Relaxed structures: Hf3TiC2N2

One point defect at a time was put into Hf3TiC2N2: Hf vacancy (site 3 of 4); N interstitial. The perfect cell has 48 atoms. Its lattice was held, and the atoms relaxed.

A neutral Hf vacancy (site 3 of 4) in Hf3TiC2N2 (C2/m), 48-atom cell, relaxed in r2SCAN:
47
Lattice="0 5.5404 0 -4.7981 2.7702 0 1.5994 0.9234 20.8205" pbc="T T T"
C -3.199 3.694 1.353
C 0 3.693 1.359
C -1.6 6.464 1.359
Hf -0.002 1.847 2.681
Hf -1.598 4.618 2.681
Hf -3.2 7.386 2.681
C -1.608 2.774 4.093
C -3.199 5.531 4.093
C 0.008 5.545 4.093
Ti -3.2 3.693 5.196
Ti 0 3.693 5.243
Ti -1.6 6.464 5.243
N 0 1.846 6.546
N -1.599 4.617 6.546
N -3.199 7.387 6.546
Hf -1.621 2.783 7.794
Hf -3.199 5.516 7.794
Hf 0.022 5.553 7.794
N -3.199 3.694 9.105
N 0 3.693 9.117
N -1.599 6.464 9.117
Hf -1.65 4.587 10.449
Hf 0.051 1.817 10.45
Hf -3.199 7.447 10.45
N -1.515 2.722 11.65
N -3.199 5.638 11.65
N -0.084 5.492 11.65
Hf 0 3.694 13.091
Hf -1.599 6.463 13.091
N -0.133 1.924 14.31
N -1.466 4.694 14.311
N -3.199 7.233 14.31
Ti -1.618 2.783 15.57
Ti -3.197 5.518 15.57
Ti 0.021 5.552 15.569
C -3.199 3.694 16.698
C 0 3.694 16.729
C -1.599 6.464 16.729
Hf -0.006 1.851 18.126
Hf -1.592 4.621 18.125
Hf -3.198 7.38 18.126
C -1.6 2.771 19.453
C -3.198 5.539 19.453
C 0.001 5.541 19.453
Hf -3.198 3.694 20.81
Hf -0.001 3.694 20.815
Hf -1.6 6.462 20.815

A neutral Hf vacancy (site 3 of 4) in Hf3TiC2N2 (C2/m), 48-atom cell, relaxed in PBEsol:
47
Lattice="0 5.504 0 -4.7666 2.752 0 1.589 0.9173 20.6768" pbc="T T T"
C -3.178 3.669 1.344
C 0 3.669 1.349
C -1.589 6.421 1.349
Hf -0.002 1.834 2.671
Hf -1.588 4.587 2.671
Hf -3.179 7.337 2.67
C -1.596 2.755 4.064
C -3.178 5.496 4.064
C 0.006 5.507 4.063
Ti -3.179 3.668 5.178
Ti 0 3.669 5.218
Ti -1.59 6.421 5.218
N -0.001 1.835 6.48
N -1.588 4.587 6.481
N -3.178 7.337 6.48
Hf -1.609 2.764 7.739
Hf -3.178 5.48 7.739
Hf 0.021 5.516 7.74
N -3.178 3.669 9.039
N 0 3.669 9.054
N -1.589 6.422 9.054
Hf 0.051 1.805 10.378
Hf -1.639 4.558 10.377
Hf -3.178 7.397 10.378
N -1.516 2.71 11.586
N -0.073 5.462 11.586
N -3.178 5.588 11.586
Hf 0 3.67 12.995
Hf -1.589 6.421 12.995
N -0.107 1.896 14.225
N -1.482 4.648 14.226
N -3.178 7.215 14.225
Ti -1.614 2.768 15.449
Ti -3.176 5.475 15.449
Ti 0.027 5.52 15.448
C -3.177 3.67 16.587
C 0.001 3.669 16.612
C -1.588 6.422 16.612
Hf -0.007 1.839 17.991
Hf -1.581 4.591 17.99
Hf -3.177 7.331 17.991
C -1.59 2.753 19.318
C -3.177 5.503 19.318
C 0.001 5.505 19.318
Hf -3.177 3.67 20.665
Hf -0.001 3.67 20.67
Hf -1.589 6.42 20.67

A neutral N interstitial in Hf3TiC2N2 (C2/m), 48-atom cell, relaxed in r2SCAN:
49
Lattice="0 5.5404 0 -4.7981 2.7702 0 1.5994 0.9234 20.8205" pbc="T T T"
C -1.608 1.361 1.006
C -3.246 3.697 1.359
C 0.03 3.696 1.359
N -1.607 5.968 1.834
Hf 0.027 1.715 2.765
Hf -3.241 7.255 2.765
Hf -1.608 4.34 2.928
C -1.607 2.541 4.172
C -3.223 5.382 4.175
C 0.008 5.382 4.175
Ti -3.262 3.542 5.314
Ti 0.046 3.541 5.313
Ti -1.607 6.319 5.326
N -0.007 1.732 6.595
N -1.608 4.501 6.621
N -3.208 7.272 6.595
Hf -1.607 2.669 7.815
Hf -3.21 5.443 7.835
Hf -0.005 5.443 7.834
N -3.204 3.618 9.122
N -0.011 3.619 9.122
N -1.608 6.392 9.124
Hf -0.009 1.799 10.433
Hf -1.607 4.567 10.429
Hf -3.207 7.34 10.433
N -1.608 2.746 11.739
N -3.208 5.516 11.738
N -0.007 5.516 11.738
Hf -3.208 3.689 13.03
Hf -0.008 3.691 13.031
Hf -1.606 6.461 13.028
N -0.008 1.865 14.258
N -1.609 4.634 14.256
N -3.207 7.405 14.257
Ti -1.608 2.839 15.549
Ti -3.208 5.608 15.545
Ti -0.008 5.618 15.553
C -3.209 3.776 16.685
C -0.009 3.779 16.684
C -1.605 6.548 16.684
Hf -0.009 1.952 18.05
Hf -1.615 4.713 18.049
Hf -3.201 7.484 18.049
C -1.63 2.887 19.394
C -3.185 5.658 19.393
C -0.009 5.708 19.402
Hf -3.173 3.769 20.746
Hf -0.008 3.904 20.659
Hf -1.642 6.539 20.745

A neutral N interstitial in Hf3TiC2N2 (C2/m), 48-atom cell, relaxed in PBEsol:
49
Lattice="0 5.504 0 -4.7666 2.752 0 1.589 0.9173 20.6768" pbc="T T T"
C -1.598 1.373 1.008
C -3.217 3.667 1.351
C 0.023 3.665 1.351
N -1.596 5.915 1.797
Hf 0.028 1.698 2.77
Hf -3.221 7.201 2.77
Hf -1.597 4.3 2.913
C -3.197 5.346 4.145
C 0.003 5.346 4.145
C -1.597 2.518 4.151
Ti -3.228 3.52 5.296
Ti 0.032 3.519 5.295
Ti -1.596 6.263 5.302
N -0.007 1.717 6.534
N -3.187 7.221 6.535
N -1.597 4.464 6.55
Hf -1.597 2.649 7.76
Hf -3.188 5.405 7.776
Hf -0.006 5.406 7.775
N -3.183 3.593 9.061
N -0.01 3.594 9.061
N -1.597 6.348 9.062
Hf -0.008 1.786 10.362
Hf -1.597 4.537 10.359
Hf -3.186 7.29 10.362
N -1.597 2.728 11.657
N -3.186 5.479 11.657
N -0.008 5.479 11.656
Hf -3.187 3.666 12.944
Hf -0.008 3.667 12.945
Hf -1.596 6.419 12.942
N -0.008 1.856 14.179
N -1.598 4.608 14.178
N -3.185 7.359 14.178
Ti -1.598 2.82 15.429
Ti -3.185 5.57 15.426
Ti -0.008 5.579 15.433
C -3.188 3.754 16.568
C -0.009 3.758 16.565
C -1.595 6.507 16.568
Hf -0.009 1.945 17.913
Hf -1.604 4.687 17.913
Hf -3.179 7.439 17.913
C -1.616 2.87 19.26
C -3.168 5.622 19.259
C -0.008 5.679 19.259
Hf -0.009 3.894 20.498
Hf -3.153 3.753 20.599
Hf -1.631 6.505 20.599
